Relaxed structures: ZrTi7Si8

A uniaxial stress strained ZrTi7Si8 along [100]. Positive strain is tensile. Indices refer to the conventional cell of the ordered crystal (Pmmm). The atoms and the rest of the lattice relaxed, so that the only stress is the imposed one.

ZrTi7Si8 (Pmmm), -1% uniaxial strain along [100], relaxed in PBEsol (VASP):
{"group": "Pmmm", "cell": {"a": 4.117, "b": 7.352, "c": 7.645}, "sites": [["Si", "2s", 0.5, 0, 0.2553], ["Si", "2t", 0.5, 0.5, 0.2527], ["Si", "4u", 0, 0.2569, 0.2547], ["Ti", "1c", 0, 0, 0.5], ["Ti", "1e", 0, 0.5, 0], ["Ti", "1g", 0, 0.5, 0.5], ["Ti", "2o", 0.5, 0.2607, 0], ["Ti", "2p", 0.5, 0.2529, 0.5], ["Zr", "1a", 0, 0, 0]]}

ZrTi7Si8 (Pmmm), +1% uniaxial strain along [100], relaxed in PBEsol (VASP):
{"group": "Pmmm", "cell": {"a": 4.201, "b": 7.296, "c": 7.618}, "sites": [["Si", "2s", 0.5, 0, 0.2549], ["Si", "2t", 0.5, 0.5, 0.2527], ["Si", "4u", 0, 0.2571, 0.255], ["Ti", "1c", 0, 0, 0.5], ["Ti", "1e", 0, 0.5, 0], ["Ti", "1g", 0, 0.5, 0.5], ["Ti", "2o", 0.5, 0.2595, 0], ["Ti", "2p", 0.5, 0.2525, 0.5], ["Zr", "1a", 0, 0, 0]]}

ZrTi7Si8 (Pmmm), +2% uniaxial strain along [100], relaxed in PBEsol (VASP):
{"group": "Pmmm", "cell": {"a": 4.242, "b": 7.275, "c": 7.602}, "sites": [["Si", "2s", 0.5, 0, 0.2548], ["Si", "2t", 0.5, 0.5, 0.2527], ["Si", "4u", 0, 0.2571, 0.2551], ["Ti", "1c", 0, 0, 0.5], ["Ti", "1e", 0, 0.5, 0], ["Ti", "1g", 0, 0.5, 0.5], ["Ti", "2o", 0.5, 0.259, 0], ["Ti", "2p", 0.5, 0.2523, 0.5], ["Zr", "1a", 0, 0, 0]]}

ZrTi7Si8 (Pmmm), +2% uniaxial strain along [100], other dimensions held, relaxed in PBEsol (VASP):
{"group": "Pmmm", "cell": {"a": 4.242, "b": 7.321, "c": 7.633}, "sites": [["Si", "2s", 0.5, 0, 0.2548], ["Si", "2t", 0.5, 0.5, 0.2527], ["Si", "4u", 0, 0.2571, 0.2551], ["Ti", "1c", 0, 0, 0.5], ["Ti", "1e", 0, 0.5, 0], ["Ti", "1g", 0, 0.5, 0.5], ["Ti", "2o", 0.5, 0.2594, 0], ["Ti", "2p", 0.5, 0.2524, 0.5], ["Zr", "1a", 0, 0, 0]]}
